Relaxed structures: TaPt2SSe5

In TaPt2SSe5, one S atom in 4 was replaced by As or Sb. All runs used one cell of 36 atoms, in which the atoms and the lattice relaxed.

TaPt2SSe5 (P3m1), relaxed in HSE06+D3(BJ):
{"group": "P3m1", "cell": {"a": 3.58, "c": 15.938}, "sites": [["Pt", "1b", "1/3", "2/3", 0.3498], ["Pt", "1b", "1/3", "2/3", 0.6515], ["S", "1c", "2/3", "1/3", 0.4246], ["Se", "1a", 0, 0, 0.2663], ["Se", "1a", 0, 0, 0.5679], ["Se", "1a", 0, 0, 0.9022], ["Se", "1c", "2/3", "1/3", 0.1004], ["Se", "1c", "2/3", "1/3", 0.7362], ["Ta", "1b", "1/3", "2/3", 0.0012]]}

As substituting for S in TaPt2SSe5 (P3m1), 1 in 4, relaxed in r2SCAN+D3(BJ):
{"group": "P3m1", "cell": {"a": 7.255, "c": 16.757}, "sites": [["As", "1a", 0, 0, 0.5694], ["Pt", "1b", "1/3", "2/3", 0.3524], ["Pt", "1b", "1/3", "2/3", 0.646], ["Pt", "3d", 0.3332, 0.1666, 0.3514], ["Pt", "3d", 0.3383, 0.1692, 0.646], ["S", "3d", 0.5011, 0.0022, 0.576], ["Se", "1a", 0, 0, 0.2698], ["Se", "1a", 0, 0, 0.9058], ["Se", "1c", "2/3", "1/3", 0.0935], ["Se", "1c", "2/3", "1/3", 0.4309], ["Se", "1c", "2/3", "1/3", 0.7379], ["Se", "3d", 0, 0.5, 0.9057], ["Se", "3d", 0.0004, 0.5002, 0.2705], ["Se", "3d", 0.1649, 0.3298, 0.7243], ["Se", "3d", 0.1651, 0.3301, 0.4317], ["Se", "3d", 0.1666, 0.3331, 0.0932], ["Ta", "1b", "1/3", "2/3", 0.9997], ["Ta", "3d", 0.3343, 0.1672, 0.9994]]}

As substituting for S in TaPt2SSe5 (P3m1), 1 in 4, relaxed in rVV10:
{"group": "P3m1", "cell": {"a": 7.402, "c": 16.827}, "sites": [["As", "1a", 0, 0, 0.5705], ["Pt", "1b", "1/3", "2/3", 0.3494], ["Pt", "1b", "1/3", "2/3", 0.6486], ["Pt", "3d", 0.3333, 0.1667, 0.3486], ["Pt", "3d", 0.3384, 0.1692, 0.6488], ["S", "3d", 0.5013, 0.0027, 0.5774], ["Se", "1a", 0, 0, 0.2657], ["Se", "1a", 0, 0, 0.9045], ["Se", "1c", "2/3", "1/3", 0.0941], ["Se", "1c", "2/3", "1/3", 0.43], ["Se", "1c", "2/3", "1/3", 0.7423], ["Se", "3d", 0.0002, 0.5001, 0.2663], ["Se", "3d", 0.165, 0.33, 0.7283], ["Se", "3d", 0.1653, 0.3305, 0.4304], ["Se", "3d", 0.1667, 0.3334, 0.0943], ["Se", "3d", 0.5002, 0.0004, 0.9048], ["Ta", "1b", "1/3", "2/3", 0.9994], ["Ta", "3d", 0.3329, 0.1664, 0.9995]]}

As substituting for S in TaPt2SSe5 (P3m1), 1 in 4, relaxed in HSE06+D3(BJ):
{"group": "P3m1", "cell": {"a": 7.173, "c": 15.866}, "sites": [["As", "1a", 0, 0, 0.5666], ["Pt", "1b", "1/3", "2/3", 0.3514], ["Pt", "1b", "1/3", "2/3", 0.6466], ["Pt", "3d", 0.3333, 0.1666, 0.3504], ["Pt", "3d", 0.339, 0.1695, 0.6472], ["S", "3d", 0.5009, 0.0018, 0.5732], ["Se", "1a", 0, 0, 0.2653], ["Se", "1a", 0, 0, 0.8999], ["Se", "1c", "2/3", "1/3", 0.099], ["Se", "1c", "2/3", "1/3", 0.4339], ["Se", "1c", "2/3", "1/3", 0.7421], ["Se", "3d", 0.0004, 0.5002, 0.2659], ["Se", "3d", 0.165, 0.3299, 0.4345], ["Se", "3d", 0.1652, 0.3304, 0.7287], ["Se", "3d", 0.1667, 0.3334, 0.099], ["Se", "3d", 0.5001, 0.0002, 0.9002], ["Ta", "1b", "1/3", "2/3", 0.9997], ["Ta", "3d", 0.3333, 0.1667, 0.9995]]}

Sb substituting for S in TaPt2SSe5 (P3m1), 1 in 4, relaxed in r2SCAN+D3(BJ):
{"group": "P3m1", "cell": {"a": 7.276, "c": 16.878}, "sites": [["Pt", "1b", "1/3", "2/3", 0.3481], ["Pt", "1b", "1/3", "2/3", 0.6484], ["Pt", "3d", 0.3335, 0.1667, 0.3488], ["Pt", "3d", 0.3438, 0.1719, 0.6493], ["S", "3d", 0.5017, 0.0034, 0.5794], ["Sb", "1a", 0, 0, 0.5624], ["Se", "1a", 0, 0, 0.2681], ["Se", "1a", 0, 0, 0.9072], ["Se", "1c", "2/3", "1/3", 0.093], ["Se", "1c", "2/3", "1/3", 0.4281], ["Se", "1c", "2/3", "1/3", 0.7449], ["Se", "3d", 0.1649, 0.3297, 0.7257], ["Se", "3d", 0.1659, 0.3317, 0.4278], ["Se", "3d", 0.1666, 0.3332, 0.093], ["Se", "3d", 0.5001, 0.0001, 0.9073], ["Se", "3d", 0.5009, 0.0019, 0.2684], ["Ta", "1b", "1/3", "2/3", 0.0003], ["Ta", "3d", 0.3339, 0.1669, 0.0001]]}

Sb substituting for S in TaPt2SSe5 (P3m1), 1 in 4, relaxed in rVV10:
{"group": "P3m1", "cell": {"a": 7.422, "c": 16.957}, "sites": [["Pt", "1b", "1/3", "2/3", 0.3449], ["Pt", "1b", "1/3", "2/3", 0.6511], ["Pt", "3d", 0.3336, 0.1668, 0.3458], ["Pt", "3d", 0.3438, 0.1719, 0.6522], ["S", "3d", 0.502, 0.004, 0.581], ["Sb", "1a", 0, 0, 0.5636], ["Se", "1a", 0, 0, 0.2639], ["Se", "1a", 0, 0, 0.9062], ["Se", "1c", "2/3", "1/3", 0.0938], ["Se", "1c", "2/3", "1/3", 0.4271], ["Se", "1c", "2/3", "1/3", 0.7492], ["Se", "3d", 0.165, 0.33, 0.7298], ["Se", "3d", 0.1663, 0.3326, 0.4263], ["Se", "3d", 0.1667, 0.3335, 0.0941], ["Se", "3d", 0.5002, 0.0005, 0.9066], ["Se", "3d", 0.501, 0.002, 0.264], ["Ta", "1b", "1/3", "2/3", 0.0001], ["Ta", "3d", 0.3331, 0.1666, 0.0003]]}

Sb substituting for S in TaPt2SSe5 (P3m1), 1 in 4, relaxed in HSE06+D3(BJ):
{"group": "P3m1", "cell": {"a": 7.192, "c": 16.008}, "sites": [["Pt", "1b", "1/3", "2/3", 0.3463], ["Pt", "1b", "1/3", "2/3", 0.649], ["Pt", "3d", 0.3337, 0.1669, 0.3474], ["Pt", "3d", 0.3447, 0.1724, 0.6509], ["S", "3d", 0.5015, 0.003, 0.5768], ["Sb", "1a", 0, 0, 0.5609], ["Se", "1a", 0, 0, 0.2633], ["Se", "1a", 0, 0, 0.9017], ["Se", "1c", "2/3", "1/3", 0.0985], ["Se", "1c", "2/3", "1/3", 0.4308], ["Se", "1c", "2/3", "1/3", 0.7495], ["Se", "3d", 0.1653, 0.3307, 0.7303], ["Se", "3d", 0.1662, 0.3324, 0.4299], ["Se", "3d", 0.1667, 0.3333, 0.0988], ["Se", "3d", 0.5002, 0.0003, 0.9021], ["Se", "3d", 0.501, 0.0021, 0.2634], ["Ta", "1b", "1/3", "2/3", 0.0005], ["Ta", "3d", 0.3337, 0.1668, 0.0002]]}
